Crystal record: In5Al3Sb8 (R3m)

In5Al3Sb8 was derived from In5Al3P8 (R3m; itself made from InP by substitution) by replacing P by Sb.

How was it computed?
We optimised the atoms and lattice with plane-wave r2SCAN in our DFT code, keeping the symmetry. We then ran the hybrid HSE06 (VASP) on the result. For comparison we relaxed it with PBEsol (our DFT code).

Computing times, on virtual CPUs of a shared AMD EPYC server
Method | k-points | One run
r2SCAN (our DFT code) | 7×7×7 | 2.1 min on 4 CPUs
PBEsol (our DFT code) | 7×7×7 | 2.9 min on 2 CPUs
HLE17 (VASP) | 7×7×7 | not given
HSE06 (VASP) | 4×4×4 | not given
HSEsol+SOC (our DFT code) | 4×4×4 | 5.9 min on 16 CPUs
One run is the wall time to compute the 16-atom cell from scratch, at fixed geometry with those k-points, plus any analysis of its bands, orbitals and charges, which differs between methods. Semilocal runs correct the energies, forces and stresses of HSEsol+SOC (our DFT code) for a coarse k-mesh, and a single run's time leaves them out.

Spin-orbit coupling is left out of the properties listed below, though the crystal holds Sb.

Where are the atoms?
Trigonal, R3m (No. 160, hexagonal axes), with a = 4.533 Å, c = 88.934 Å
Al 3a (0, 0, 0.4987), 3a (0, 0, 0.7496), 3a (0, 0, 0.3769)
Sb 3a (0, 0, 0.9705), 3a (0, 0, 0.5941), 3a (0, 0, 0.2177), 3a (0, 0, 0.8411), 3a (0, 0, 0.4686), 3a (0, 0, 0.0921), 3a (0, 0, 0.7194), 3a (0, 0, 0.3469)
In 3a (0, 0, 0.0022), 3a (0, 0, 0.6259), 3a (0, 0, 0.2495), 3a (0, 0, 0.8730), 3a (0, 0, 0.1240)

What is known of its stability?
At 0 K, r2SCAN finds no imaginary vibration at the zone centre.

What does the calculation predict?
Band gap (eV): r2SCAN gives 0.52, HSE06 gives 0.76, PBEsol gives 0.10
Formation energy (eV/atom): r2SCAN gives −0.237, PBEsol gives −0.076
Volume per atom (Å³): r2SCAN gives 32.97, PBEsol gives 32.50
Bulk modulus (GPa): PBEsol gives 46

In r2SCAN the gap is direct; the valence edge is mainly Sb p; the conduction edge is mainly In s and Sb s.